Trigonal NaTlO2 from first principles

This crystal was modelled from KTlO2 (R3m) by replacing K by Na.

r2SCAN: meta-GGA DFT (VASP), gave the structure
HSE06: hybrid DFT (VASP), at the r2SCAN geometry
PBEsol: plane-wave DFT (VASP), relaxed for itself

Computing times, on virtual CPUs of a shared Intel Xeon server
Method | k-points | One run
r2SCAN (VASP) | 10×10×10 | 1.8 min on 1 CPU
PBEsol (VASP) | 10×10×10 | 39 s on 1 CPU
r2SCAN+rVV10 (VASP) | 10×10×10 | 3.2 min on 1 CPU
HSE06 (VASP) | 5×5×5 | 3.6 min on 4 CPUs
DD-RSH-CAM (VASP) | 5×5×5 | 3.8 min on 4 CPUs
RPA@r2SCAN (VASP) | n/a | 45 min on 8 CPUs
One run is the wall time to compute the 4-atom cell from scratch, at fixed geometry with those k-points, plus any analysis of its bands, orbitals and charges, which differs between methods. One run of DD-RSH-CAM (VASP) leaves out the run for its permittivity. The RPA's time for a cell covers about twenty starts of its program, on the primitive cell and several k-meshes, which count as one run.

Spin-orbit coupling is left out of the properties listed below, though the crystal holds Tl.

The crystal is trigonal (R3m). Its primitive cell in POSCAR format:
NaTlO2
1.0
-3.3354 0 0
1.6677 -2.8885 0
1.6677 0.9628 5.7421
O Na Tl
2 1 1
Direct
0.8429 0.4215 0.2644
0.4711 0.2355 0.7066
0.0024 0.0012 0.0037
0.658 0.829 0.4869

Na has 6 O at 2.44 to 2.57 Å; Tl has 6 O at 2.30 to 2.31 Å.

At 0 K, r2SCAN finds a vibration that is very soft or unstable, though SOGGA in the program VASP finds no imaginary vibration at the zone centre. The RPA's numerical error is about 5 meV per atom in a crystal with a clear gap and 15 in one without, or at times three times that, so it doesn't resolve smaller differences. In RPA@r2SCAN (VASP), at the r2SCAN geometry, this crystal's formation energy from the elements is −1.193 eV/atom.

Property | r2SCAN | HSE06 | PBEsol
Band gap (eV) | 0.97 | 1.77 | 0.57
Formation energy (eV/atom) | −1.189 | n/a | −1.098
Volume per atom (Å³) | 13.83 | n/a | 13.88
Harmonic-mean electron mass (m_e) | 0.260 | n/a | 0.229
Harmonic-mean hole mass (m_e) | 1.25 | n/a | 1.19
Highest TO phonon at Γ (cm⁻¹) | n/a | n/a | 424

In r2SCAN the gap is direct; the valence edge is mainly O p. The hybrid DD-RSH-CAM in the program VASP disagrees on the band gap, giving 2.56 eV.

A sample of this composition has been made, with a cell that fits R-3m (Hoppe, 1961).